Relaxed structures: Sr2RuSnO6

In Sr2RuSnO6, every Sn atom was replaced by Zr or Pb. Each began in the structure of Sr2RuSnO6, and the atoms and the lattice relaxed within its symmetry.

Sr2RuSnO6 (P4/mmm), spin-polarized, unstable to distortion according to a learned potential, relaxed in PBEsol (VASP):
{"group": "P4/mmm", "cell": {"a": 3.95, "c": 8.121}, "sites": [["O", "2e", 0, 0.5, 0.5], ["O", "2f", 0, 0.5, 0], ["O", "2g", 0, 0, 0.2462], ["Ru", "1a", 0, 0, 0], ["Sn", "1b", 0, 0, 0.5], ["Sr", "2h", 0.5, 0.5, 0.2424]]}

Sr2RuSnO6 (P4/mmm), spin-polarized, unstable to distortion according to a learned potential, relaxed in r2SCAN (our DFT code) (doubtful):
{"group": "P4/mmm", "cell": {"a": 3.98, "c": 8.087}, "sites": [["O", "2e", 0, 0.5, 0.5], ["O", "2f", 0, 0.5, 0], ["O", "2g", 0, 0, 0.2463], ["Ru", "1a", 0, 0, 0], ["Sn", "1b", 0, 0, 0.5], ["Sr", "2h", 0.5, 0.5, 0.2419]]}

Sr2RuZrO6 (P4/mmm), spin-polarized, unstable to distortion according to a learned potential, relaxed in PBEsol (VASP):
{"group": "P4/mmm", "cell": {"a": 4.027, "c": 8.056}, "sites": [["O", "2e", 0, 0.5, 0.5], ["O", "2f", 0, 0.5, 0], ["O", "2g", 0, 0, 0.2431], ["Ru", "1a", 0, 0, 0], ["Sr", "2h", 0.5, 0.5, 0.24], ["Zr", "1b", 0, 0, 0.5]]}

Sr2RuPbO6 (P4/mmm), spin-polarized, unstable to distortion according to a learned potential, relaxed in r2SCAN (our DFT code):
{"group": "P4/mmm", "cell": {"a": 4.123, "c": 8.239}, "sites": [["O", "2e", 0, 0.5, 0.5], ["O", "2f", 0, 0.5, 0], ["O", "2g", 0, 0, 0.2318], ["Pb", "1b", 0, 0, 0.5], ["Ru", "1a", 0, 0, 0], ["Sr", "2h", 0.5, 0.5, 0.2307]]}
